Crystal record: ErHf4Fe5Sn5 (R3m)

The starting structure is that of ScZr4Ni5Sn5 (R3m), with Sc replaced by Er, Ni replaced by Fe, and Zr replaced by Hf.

Method
VASP relaxed the atoms and the lattice in PBE, with PBE PAW potentials (Fe_pv, Sn_d, Er_3, Hf_pv), a 520 eV cutoff, Gaussian smearing of 0.1 eV and 7×7×7 k-points along the computed cell's own vectors. The spins are collinear and spin–orbit coupling is left out, so no moment has an orbital part. An atom's moment is the part within a sphere round it, so the atoms' moments needn't add up to the cell's. In a test, such moments on V to Ni lay typically 0.2 to 0.4 μB from measured ordered moments. In a test, a search of spin orders like the one below ended with antiparallel spins for three in four known antiferromagnets, and with parallel ones for seven in eight ferromagnets.

Computing times, on virtual CPUs of a shared Intel Xeon server
Method | k-points | Work | Runs | Total CPU time
PBE (VASP) | 7×7×7 | 1 cell of 15 atoms, relaxed | 5 | 13 h
A total includes any relaxation, mostly from another method's geometry, and further runs for band edges, spin states, other properties or references, whose cells and meshes can differ.

The 4f electrons of Er are frozen in the core, as in Er³⁺, so no computed moment includes theirs. By Hund's rules the free ion has 9 μB, from spin and orbit together, and a crystal's field can lower that. The PBE formation energy is against the pure elements, each relaxed by the same method, and has no fitted corrections. In a test on known compounds, such values lay typically 0.05 eV per atom from measured enthalpies, and over 0.18 in one case of ten. It doesn't show whether the crystal is stable against other compounds.

Structure
The crystal is trigonal, R3m (No. 160, hexagonal axes), with a = 4.415 Å, c = 54.544 Å. These and the sites are of the conventional cell, and the computed one has 15 atoms.

Element | Site | Position | Spin moment in PBE, without the 4f electrons of Er (μB)
Fe | 3a | 0, 0, 0.0027 | 1.78
Fe | 3a | 0, 0, 0.4011 | 1.57
Fe | 3a | 0, 0, 0.7997 | 1.61
Fe | 3a | 0, 0, 0.1983 | 1.57
Fe | 3a | 0, 0, 0.5966 | 2.05
Sn | 3a | 0, 0, 0.6527 | 0.04
Sn | 3a | 0, 0, 0.8488 | 0.05
Sn | 3a | 0, 0, 0.2474 | 0.04
Sn | 3a | 0, 0, 0.0515 | 0.04
Sn | 3a | 0, 0, 0.4502 | 0.04
Er | 3a | 0, 0, 0.9512 | 0.15
Hf | 3a | 0, 0, 0.3520 | −0.05
Hf | 3a | 0, 0, 0.7506 | −0.06
Hf | 3a | 0, 0, 0.1494 | −0.05
Hf | 3a | 0, 0, 0.5478 | −0.07

Results
Net spin moment of the 15-atom cell, without the 4f electrons of Er: PBE gives 9.47 μB
Formation energy: PBE gives −0.130 eV/atom
Volume: PBE gives 20.46 Å³ per atom

In PBE the state given has parallel spins, and no gap or one of under 0.1 eV. Its spins started with sizes of 3 μB on Fe. The crystal was first relaxed from a start with parallel spins, and two other patterns of signs were then tried at that geometry. The first state is the one given. The nearest other had antiparallel spins that don't cancel, with a net moment of 2.61 μB for this cell, and lay 11 meV per atom of Fe above it. An order that wasn't tried may lie lower. The relaxation kept the symmetry of the atoms and their starting spins. Any distortions of under 0.02 Å were then averaged out.